Hexagonal MgMn6Al3As3 from first principles

This crystal was modelled from MgMn6Ga3As3 (P-6m2; itself made from MgMn6Sn6 by substitution) by replacing Ga by Al.

Structure relaxed by PBE in the program VASP. Also run on that structure: LAK (VASP) and LDA (GPAW). Relaxed separately: the machine-learned potential PET-OMat-S.

Computing times, on virtual CPUs of a shared server
Method | k-points | One run
PBE (VASP) | 7×7×4 | not given
LDA (GPAW) | 7×7×4 | 1.7 min on 6 CPUs
LAK (VASP) | 7×7×4 | not given
PET-OMat-S | n/a | under 1 s on 1 CPU
One run is the wall time to compute the 13-atom cell from scratch, at fixed geometry with those k-points, plus any analysis of its bands, orbitals and charges, which differs between methods.

The density of states is a broadened average over interpolated bands, and can be 20% or more from the value at the Fermi level itself. The formation energy's elemental references include antiferromagnetic fcc Mn. Bulk MgMn6Al3As3 was computed with parallel spins. At its relaxed geometry under PBE, one antiparallel start ends about 70 meV per magnetic atom higher, and no other order was tried.

{"space_group": "P-6m2 (No. 187)", "abc_angstrom": [5.098, 5.098, 8.338], "angles": [90, 90, 120], "sites": [["Mg", "1a", 0, 0, 0], ["Mn", "6n", 0.5001, 0.0002, 0.2472], ["Al", "1c", 0.3333, 0.6667, 0], ["Al", "1f", 0.6667, 0.3333, 0.5], ["Al", "1d", 0.3333, 0.6667, 0.5], ["As", "2g", 0, 0, 0.3248], ["As", "1e", 0.6667, 0.3333, 0]]}

At 0 K, PET-OMat-S finds no imaginary vibration in a supercell of 52 atoms.

Property | Method and value
Formation energy (eV/atom) | PBE gives −0.196, PET-OMat-S gives −0.198
Spin moment per atom (μB) | PBE gives 0.96, LAK gives 1.14, LDA gives 0.82
Volume per atom (Å³) | PBE gives 14.43, PET-OMat-S gives 14.38
Bulk modulus (GPa) | PET-OMat-S gives 106
Density of states within 0.4 eV of E_F (states/eV per atom) | PBE gives 0.66, LAK gives 0.46, LDA gives 0.82

It has no band gap in PBE, and the states at the Fermi level are mainly Mn d.